Relaxed structures: CdHg3Zn2S6

In CdHg3Zn2S6, every Cd atom was replaced by Mg or Pb. Each began in the structure of CdHg3Zn2S6, and the atoms and the lattice relaxed within its symmetry.

MgHg3Zn2S6 (P3m1), relaxed in PBE (VASP):
{"group": "P3m1", "cell": {"a": 4.064, "c": 20.095}, "sites": [["Hg", "1a", 0, 0, 0.0019], ["Hg", "1a", 0, 0, 0.5096], ["Hg", "1c", "2/3", "1/3", 0.3307], ["Mg", "1b", "1/3", "2/3", 0.8282], ["S", "1a", 0, 0, 0.1295], ["S", "1a", 0, 0, 0.6375], ["S", "1b", "1/3", "2/3", 0.28], ["S", "1b", "1/3", "2/3", 0.9502], ["S", "1c", "2/3", "1/3", 0.4578], ["S", "1c", "2/3", "1/3", 0.7893], ["Zn", "1b", "1/3", "2/3", 0.1632], ["Zn", "1c", "2/3", "1/3", 0.6721]]}

MgHg3Zn2S6 (P3m1), held on the lattice of CdHg3Zn2S6, relaxed in PBE (VASP):
{"group": "P3m1", "cell": {"a": 4.091, "c": 20.257}, "sites": [["Hg", "1a", 0, 0, 0.0018], ["Hg", "1a", 0, 0, 0.5093], ["Hg", "1c", "2/3", "1/3", 0.3307], ["Mg", "1b", "1/3", "2/3", 0.8283], ["S", "1a", 0, 0, 0.1294], ["S", "1a", 0, 0, 0.6372], ["S", "1b", "1/3", "2/3", 0.2802], ["S", "1b", "1/3", "2/3", 0.9504], ["S", "1c", "2/3", "1/3", 0.4578], ["S", "1c", "2/3", "1/3", 0.7891], ["Zn", "1b", "1/3", "2/3", 0.1636], ["Zn", "1c", "2/3", "1/3", 0.6722]]}
